Relaxed structures: Pt4Ag2InGa

Biaxial strain was applied to Pt4Ag2InGa in the (001) plane. Positive strain is tensile. The atoms and the rest of the lattice relaxed, so that the only stress is the imposed one.

Pt4Ag2InGa (P4/mmm), relaxed in r2SCAN (VASP):
{"group": "P4/mmm", "cell": {"a": 2.944, "c": 29.799}, "sites": [["Ag", "1c", 0.5, 0.5, 0], ["Ag", "1d", 0.5, 0.5, 0.5], ["Ag", "2h", 0.5, 0.5, 0.2587], ["Ga", "2h", 0.5, 0.5, 0.3792], ["In", "2h", 0.5, 0.5, 0.1292], ["Pt", "2g", 0, 0, 0.0664], ["Pt", "2g", 0, 0, 0.1921], ["Pt", "2g", 0, 0, 0.3265], ["Pt", "2g", 0, 0, 0.4319]]}

Pt4Ag2InGa (P4/mmm), relaxed in PBEsol (VASP):
{"group": "P4/mmm", "cell": {"a": 2.92, "c": 29.571}, "sites": [["Ag", "1c", 0.5, 0.5, 0], ["Ag", "1d", 0.5, 0.5, 0.5], ["Ag", "2h", 0.5, 0.5, 0.2586], ["Ga", "2h", 0.5, 0.5, 0.3792], ["In", "2h", 0.5, 0.5, 0.1292], ["Pt", "2g", 0, 0, 0.0658], ["Pt", "2g", 0, 0, 0.1926], ["Pt", "2g", 0, 0, 0.3257], ["Pt", "2g", 0, 0, 0.4327]]}

Pt4Ag2InGa (P4/mmm), -2% biaxial strain in the (001) plane, relaxed in r2SCAN (VASP):
{"group": "P4/mmm", "cell": {"a": 2.886, "c": 30.629}, "sites": [["Ag", "1c", 0.5, 0.5, 0], ["Ag", "1d", 0.5, 0.5, 0.5], ["Ag", "2h", 0.5, 0.5, 0.2588], ["Ga", "2h", 0.5, 0.5, 0.3793], ["In", "2h", 0.5, 0.5, 0.1293], ["Pt", "2g", 0, 0, 0.0665], ["Pt", "2g", 0, 0, 0.1922], ["Pt", "2g", 0, 0, 0.3264], ["Pt", "2g", 0, 0, 0.4323]]}

Pt4Ag2InGa (P4/mmm), -2% biaxial strain in the (001) plane, relaxed in PBEsol (VASP):
{"group": "P4/mmm", "cell": {"a": 2.862, "c": 30.418}, "sites": [["Ag", "1c", 0.5, 0.5, 0], ["Ag", "1d", 0.5, 0.5, 0.5], ["Ag", "2h", 0.5, 0.5, 0.2586], ["Ga", "2h", 0.5, 0.5, 0.3793], ["In", "2h", 0.5, 0.5, 0.1292], ["Pt", "2g", 0, 0, 0.0658], ["Pt", "2g", 0, 0, 0.1927], ["Pt", "2g", 0, 0, 0.3255], ["Pt", "2g", 0, 0, 0.4331]]}

Pt4Ag2InGa (P4/mmm), -1% biaxial strain in the (001) plane, relaxed in r2SCAN (VASP):
{"group": "P4/mmm", "cell": {"a": 2.915, "c": 30.198}, "sites": [["Ag", "1c", 0.5, 0.5, 0], ["Ag", "1d", 0.5, 0.5, 0.5], ["Ag", "2h", 0.5, 0.5, 0.2587], ["Ga", "2h", 0.5, 0.5, 0.3792], ["In", "2h", 0.5, 0.5, 0.1292], ["Pt", "2g", 0, 0, 0.0664], ["Pt", "2g", 0, 0, 0.1921], ["Pt", "2g", 0, 0, 0.3265], ["Pt", "2g", 0, 0, 0.4321]]}

Pt4Ag2InGa (P4/mmm), -1% biaxial strain in the (001) plane, relaxed in PBEsol (VASP):
{"group": "P4/mmm", "cell": {"a": 2.891, "c": 29.981}, "sites": [["Ag", "1c", 0.5, 0.5, 0], ["Ag", "1d", 0.5, 0.5, 0.5], ["Ag", "2h", 0.5, 0.5, 0.2586], ["Ga", "2h", 0.5, 0.5, 0.3792], ["In", "2h", 0.5, 0.5, 0.1292], ["Pt", "2g", 0, 0, 0.0658], ["Pt", "2g", 0, 0, 0.1926], ["Pt", "2g", 0, 0, 0.3256], ["Pt", "2g", 0, 0, 0.4328]]}

Pt4Ag2InGa (P4/mmm), +1% biaxial strain in the (001) plane, relaxed in r2SCAN (VASP):
{"group": "P4/mmm", "cell": {"a": 2.974, "c": 29.395}, "sites": [["Ag", "1c", 0.5, 0.5, 0], ["Ag", "1d", 0.5, 0.5, 0.5], ["Ag", "2h", 0.5, 0.5, 0.2587], ["Ga", "2h", 0.5, 0.5, 0.3792], ["In", "2h", 0.5, 0.5, 0.1293], ["Pt", "2g", 0, 0, 0.0665], ["Pt", "2g", 0, 0, 0.1921], ["Pt", "2g", 0, 0, 0.3266], ["Pt", "2g", 0, 0, 0.4317]]}

Pt4Ag2InGa (P4/mmm), +1% biaxial strain in the (001) plane, relaxed in PBEsol (VASP):
{"group": "P4/mmm", "cell": {"a": 2.949, "c": 29.157}, "sites": [["Ag", "1c", 0.5, 0.5, 0], ["Ag", "1d", 0.5, 0.5, 0.5], ["Ag", "2h", 0.5, 0.5, 0.2587], ["Ga", "2h", 0.5, 0.5, 0.3792], ["In", "2h", 0.5, 0.5, 0.1292], ["Pt", "2g", 0, 0, 0.0659], ["Pt", "2g", 0, 0, 0.1927], ["Pt", "2g", 0, 0, 0.3259], ["Pt", "2g", 0, 0, 0.4325]]}

Pt4Ag2InGa (P4/mmm), +2% biaxial strain in the (001) plane, relaxed in r2SCAN (VASP):
{"group": "P4/mmm", "cell": {"a": 3.003, "c": 29.019}, "sites": [["Ag", "1c", 0.5, 0.5, 0], ["Ag", "1d", 0.5, 0.5, 0.5], ["Ag", "2h", 0.5, 0.5, 0.2588], ["Ga", "2h", 0.5, 0.5, 0.3793], ["In", "2h", 0.5, 0.5, 0.1293], ["Pt", "2g", 0, 0, 0.0666], ["Pt", "2g", 0, 0, 0.1921], ["Pt", "2g", 0, 0, 0.3268], ["Pt", "2g", 0, 0, 0.4317]]}

Pt4Ag2InGa (P4/mmm), +2% biaxial strain in the (001) plane, relaxed in PBEsol (VASP):
{"group": "P4/mmm", "cell": {"a": 2.978, "c": 28.778}, "sites": [["Ag", "1c", 0.5, 0.5, 0], ["Ag", "1d", 0.5, 0.5, 0.5], ["Ag", "2h", 0.5, 0.5, 0.2587], ["Ga", "2h", 0.5, 0.5, 0.3792], ["In", "2h", 0.5, 0.5, 0.1293], ["Pt", "2g", 0, 0, 0.0659], ["Pt", "2g", 0, 0, 0.1927], ["Pt", "2g", 0, 0, 0.3259], ["Pt", "2g", 0, 0, 0.4324]]}

Pt4Ag2InGa (P4/mmm), +2% biaxial strain in the (001) plane, other dimensions held, relaxed in r2SCAN (VASP):
{"group": "P4/mmm", "cell": {"a": 3.003, "c": 29.794}, "sites": [["Ag", "1c", 0.5, 0.5, 0], ["Ag", "1d", 0.5, 0.5, 0.5], ["Ag", "2h", 0.5, 0.5, 0.2586], ["Ga", "2h", 0.5, 0.5, 0.3792], ["In", "2h", 0.5, 0.5, 0.1292], ["Pt", "2g", 0, 0, 0.0669], ["Pt", "2g", 0, 0, 0.1915], ["Pt", "2g", 0, 0, 0.3272], ["Pt", "2g", 0, 0, 0.4311]]}

Pt4Ag2InGa (P4/mmm), +2% biaxial strain in the (001) plane, other dimensions held, relaxed in PBEsol (VASP):
{"group": "P4/mmm", "cell": {"a": 2.978, "c": 29.571}, "sites": [["Ag", "1c", 0.5, 0.5, 0], ["Ag", "1d", 0.5, 0.5, 0.5], ["Ag", "2h", 0.5, 0.5, 0.2586], ["Ga", "2h", 0.5, 0.5, 0.3792], ["In", "2h", 0.5, 0.5, 0.1292], ["Pt", "2g", 0, 0, 0.0662], ["Pt", "2g", 0, 0, 0.1923], ["Pt", "2g", 0, 0, 0.3263], ["Pt", "2g", 0, 0, 0.4319]]}
